Relaxed structures: V4FeS4

In V4FeS4, every S atom was replaced by O, Se or Te. Each began in the structure of V4FeS4, and the atoms and the lattice relaxed within its symmetry.

V4FeS4 (I4/m), spin-polarized, relaxed in r2SCAN (VASP):
{"group": "I4/m", "cell": {"a": 8.885, "c": 3.177}, "sites": [["Fe", "2a", 0, 0, 0], ["S", "8h", 0.0664, 0.2722, 0], ["V", "8h", 0.1204, 0.8011, 0.5]]}

V4FeO4 (I4/m), spin-polarized, relaxed in PBEsol (VASP) (doubtful):
{"group": "I4/m", "cell": {"a": 8.179, "c": 2.632}, "sites": [["Fe", "2a", 0, 0, 0], ["O", "8h", 0.0692, 0.2745, 0], ["V", "8h", 0.1209, 0.7881, 0.5]]}

V4FeSe4 (I4/m), spin-polarized, relaxed in PBEsol (VASP):
{"group": "I4/m", "cell": {"a": 8.758, "c": 3.69}, "sites": [["Fe", "2a", 0, 0, 0], ["Se", "8h", 0.0648, 0.2753, 0], ["V", "8h", 0.1066, 0.8259, 0.5]]}

V4FeTe4 (I4/m), spin-polarized, relaxed in PBEsol (VASP):
{"group": "I4/m", "cell": {"a": 9.351, "c": 3.971}, "sites": [["Fe", "2a", 0, 0, 0], ["Te", "8h", 0.0714, 0.2767, 0], ["V", "8h", 0.0909, 0.8394, 0.5]]}

V4FeSe4 (I4/m), held on the lattice of V4FeS4, spin-polarized, relaxed in r2SCAN (VASP):
{"group": "I4/m", "cell": {"a": 8.885, "c": 3.177}, "sites": [["Fe", "2a", 0, 0, 0], ["Se", "8h", 0.0594, 0.2851, 0], ["V", "8h", 0.1227, 0.807, 0.5]]}

V4FeSe4 (I4/m), held on the lattice of V4FeS4, spin-polarized, relaxed in PBEsol (VASP):
{"group": "I4/m", "cell": {"a": 8.768, "c": 3.134}, "sites": [["Fe", "2a", 0, 0, 0], ["Se", "8h", 0.0572, 0.2868, 0], ["V", "8h", 0.1237, 0.807, 0.5]]}
